Relaxed structures: Nb7Ni

A uniaxial stress strained Nb7Ni along [11-20]. Positive strain is tensile. Indices refer to the conventional cell of the ordered crystal (R-3m). On the cubic axes of the simpler crystal in which Nb and Ni aren't told apart, [11-20] is of the type <110>. The atoms and the rest of the lattice relaxed, so that the only stress is the imposed one.

Nb7Ni (R-3m), relaxed in r2SCAN:
{"group": "R-3m", "cell": {"a": 9.245, "c": 11.098}, "sites": [["Nb", "6c", 0, 0, 0.129], ["Nb", "18h", 0.0007, 0.5004, 0.6253], ["Nb", "18h", 0.0071, 0.5036, 0.1248], ["Ni", "6c", 0, 0, 0.3707]]}

Nb7Ni (R-3m), relaxed in PBEsol:
{"group": "R-3m", "cell": {"a": 9.141, "c": 11.055}, "sites": [["Nb", "6c", 0, 0, 0.1293], ["Nb", "18h", 0.0004, 0.5002, 0.6255], ["Nb", "18h", 0.0065, 0.5033, 0.1249], ["Ni", "6c", 0, 0, 0.3722]]}

Nb7Ni (R-3m), relaxed in HSE06:
{"group": "R-3m", "cell": {"a": 9.26, "c": 10.964}, "sites": [["Nb", "6c", 0, 0, 0.1287], ["Nb", "18h", 0.0024, 0.5012, 0.6253], ["Nb", "18h", 0.0075, 0.5037, 0.1247], ["Ni", "6c", 0, 0, 0.3691]]}

Nb7Ni (R-3m), -1% uniaxial strain along [11-20], relaxed in r2SCAN:
{"group": "C2/m", "cell": {"a": 9.17, "b": 9.153, "c": 6.509, "beta": 91.03}, "sites": [["Nb", "4i", 0.1211, 0.5, 0.132], ["Nb", "4i", 0.1252, 0, 0.6258], ["Nb", "4i", 0.129, 0, 0.1291], ["Nb", "8j", 0.1233, 0.2551, 0.3788], ["Nb", "8j", 0.1246, 0.2496, 0.875], ["Ni", "4i", 0.129, 0.5, 0.6293]]}

Nb7Ni (R-3m), -1% uniaxial strain along [11-20], relaxed in PBEsol:
{"group": "C2/m", "cell": {"a": 9.107, "b": 9.05, "c": 6.454, "beta": 90.63}, "sites": [["Nb", "4i", 0.1214, 0.5, 0.1318], ["Nb", "4i", 0.1256, 0, 0.6256], ["Nb", "4i", 0.1296, 0, 0.1294], ["Nb", "8j", 0.1234, 0.2546, 0.3784], ["Nb", "8j", 0.1245, 0.2497, 0.8747], ["Ni", "4i", 0.1273, 0.5, 0.6278]]}

Nb7Ni (R-3m), -1% uniaxial strain along [11-20], relaxed in HSE06:
{"group": "C2/m", "cell": {"a": 9.102, "b": 9.168, "c": 6.489, "beta": 91.84}, "sites": [["Nb", "4i", 0.121, 0.5, 0.1322], ["Nb", "4i", 0.1241, 0, 0.6274], ["Nb", "4i", 0.1285, 0, 0.1287], ["Nb", "8j", 0.1234, 0.2553, 0.3791], ["Nb", "8j", 0.1242, 0.2485, 0.876], ["Ni", "4i", 0.1309, 0.5, 0.6309]]}

Nb7Ni (R-3m), -0.5% uniaxial strain along [11-20], relaxed in r2SCAN:
{"group": "C2/m", "cell": {"a": 9.147, "b": 9.2, "c": 6.501, "beta": 91.07}, "sites": [["Nb", "4i", 0.1212, 0.5, 0.132], ["Nb", "4i", 0.1251, 0, 0.6259], ["Nb", "4i", 0.129, 0, 0.129], ["Nb", "8j", 0.1234, 0.2552, 0.3788], ["Nb", "8j", 0.1245, 0.2495, 0.875], ["Ni", "4i", 0.1292, 0.5, 0.6293]]}

Nb7Ni (R-3m), -0.5% uniaxial strain along [11-20], relaxed in PBEsol:
{"group": "C2/m", "cell": {"a": 9.086, "b": 9.095, "c": 6.445, "beta": 90.64}, "sites": [["Nb", "4i", 0.1215, 0.5, 0.1316], ["Nb", "4i", 0.1254, 0, 0.6258], ["Nb", "4i", 0.1295, 0, 0.1294], ["Nb", "8j", 0.1234, 0.2547, 0.3784], ["Nb", "8j", 0.1245, 0.2497, 0.8747], ["Ni", "4i", 0.1276, 0.5, 0.6279]]}

Nb7Ni (R-3m), -0.5% uniaxial strain along [11-20], relaxed in HSE06:
{"group": "C2/m", "cell": {"a": 9.078, "b": 9.214, "c": 6.483, "beta": 91.84}, "sites": [["Nb", "4i", 0.121, 0.5, 0.1322], ["Nb", "4i", 0.1241, 0, 0.6275], ["Nb", "4i", 0.1286, 0, 0.1287], ["Nb", "8j", 0.1234, 0.2555, 0.3791], ["Nb", "8j", 0.1242, 0.2484, 0.8759], ["Ni", "4i", 0.1309, 0.5, 0.6309]]}

Nb7Ni (R-3m), +0.5% uniaxial strain along [11-20], relaxed in r2SCAN:
{"group": "C2/m", "cell": {"a": 9.1, "b": 9.292, "c": 6.487, "beta": 91.11}, "sites": [["Nb", "4i", 0.1213, 0.5, 0.1318], ["Nb", "4i", 0.1249, 0, 0.6261], ["Nb", "4i", 0.1289, 0, 0.1289], ["Nb", "8j", 0.1235, 0.2555, 0.3787], ["Nb", "8j", 0.1245, 0.2494, 0.875], ["Ni", "4i", 0.1295, 0.5, 0.6294]]}

Nb7Ni (R-3m), +0.5% uniaxial strain along [11-20], relaxed in PBEsol:
{"group": "C2/m", "cell": {"a": 9.043, "b": 9.187, "c": 6.429, "beta": 90.7}, "sites": [["Nb", "4i", 0.1218, 0.5, 0.1314], ["Nb", "4i", 0.1251, 0, 0.626], ["Nb", "4i", 0.1292, 0, 0.1293], ["Nb", "8j", 0.1235, 0.2551, 0.3783], ["Nb", "8j", 0.1244, 0.2497, 0.8748], ["Ni", "4i", 0.1281, 0.5, 0.6279]]}

Nb7Ni (R-3m), +0.5% uniaxial strain along [11-20], relaxed in HSE06:
{"group": "C2/m", "cell": {"a": 9.034, "b": 9.307, "c": 6.469, "beta": 91.81}, "sites": [["Nb", "4i", 0.1209, 0.5, 0.1321], ["Nb", "4i", 0.124, 0, 0.6278], ["Nb", "4i", 0.1288, 0, 0.1287], ["Nb", "8j", 0.1235, 0.2557, 0.379], ["Nb", "8j", 0.1241, 0.248, 0.8759], ["Ni", "4i", 0.1309, 0.5, 0.6309]]}

Nb7Ni (R-3m), +1% uniaxial strain along [11-20], relaxed in r2SCAN:
{"group": "C2/m", "cell": {"a": 9.078, "b": 9.338, "c": 6.481, "beta": 91.11}, "sites": [["Nb", "4i", 0.1213, 0.5, 0.1317], ["Nb", "4i", 0.1248, 0, 0.6262], ["Nb", "4i", 0.1289, 0, 0.1289], ["Nb", "8j", 0.1235, 0.2557, 0.3787], ["Nb", "8j", 0.1244, 0.2493, 0.875], ["Ni", "4i", 0.1295, 0.5, 0.6294]]}

Nb7Ni (R-3m), +1% uniaxial strain along [11-20], relaxed in PBEsol:
{"group": "C2/m", "cell": {"a": 9.022, "b": 9.233, "c": 6.422, "beta": 90.71}, "sites": [["Nb", "4i", 0.1218, 0.5, 0.1312], ["Nb", "4i", 0.1249, 0, 0.6261], ["Nb", "4i", 0.1291, 0, 0.1293], ["Nb", "8j", 0.1235, 0.2553, 0.3783], ["Nb", "8j", 0.1244, 0.2497, 0.8748], ["Ni", "4i", 0.1283, 0.5, 0.6279]]}

Nb7Ni (R-3m), +1% uniaxial strain along [11-20], relaxed in HSE06:
{"group": "C2/m", "cell": {"a": 9.013, "b": 9.353, "c": 6.463, "beta": 91.81}, "sites": [["Nb", "4i", 0.1209, 0.5, 0.1321], ["Nb", "4i", 0.124, 0, 0.6278], ["Nb", "4i", 0.1289, 0, 0.1287], ["Nb", "8j", 0.1236, 0.2558, 0.379], ["Nb", "8j", 0.1241, 0.2479, 0.8759], ["Ni", "4i", 0.1309, 0.5, 0.631]]}

Nb7Ni (R-3m), +1% uniaxial strain along [11-20], other dimensions held, relaxed in r2SCAN:
{"group": "C2/m", "cell": {"a": 9.122, "b": 9.338, "c": 6.494, "beta": 91.1}, "sites": [["Nb", "4i", 0.1213, 0.5, 0.1317], ["Nb", "4i", 0.1248, 0, 0.6263], ["Nb", "4i", 0.1288, 0, 0.1288], ["Nb", "8j", 0.1235, 0.2555, 0.3787], ["Nb", "8j", 0.1245, 0.2493, 0.8751], ["Ni", "4i", 0.1297, 0.5, 0.6297]]}

Nb7Ni (R-3m), +1% uniaxial strain along [11-20], other dimensions held, relaxed in PBEsol:
{"group": "C2/m", "cell": {"a": 9.065, "b": 9.233, "c": 6.437, "beta": 90.68}, "sites": [["Nb", "4i", 0.1218, 0.5, 0.1312], ["Nb", "4i", 0.125, 0, 0.6261], ["Nb", "4i", 0.1291, 0, 0.1292], ["Nb", "8j", 0.1235, 0.2551, 0.3783], ["Nb", "8j", 0.1244, 0.2496, 0.8748], ["Ni", "4i", 0.1284, 0.5, 0.6283]]}

Nb7Ni (R-3m), +1% uniaxial strain along [11-20], other dimensions held, relaxed in HSE06:
{"group": "C2/m", "cell": {"a": 9.056, "b": 9.353, "c": 6.476, "beta": 91.83}, "sites": [["Nb", "4i", 0.121, 0.5, 0.132], ["Nb", "4i", 0.124, 0, 0.6279], ["Nb", "4i", 0.1288, 0, 0.1286], ["Nb", "8j", 0.1236, 0.2557, 0.379], ["Nb", "8j", 0.1241, 0.2478, 0.876], ["Ni", "4i", 0.1311, 0.5, 0.6312]]}
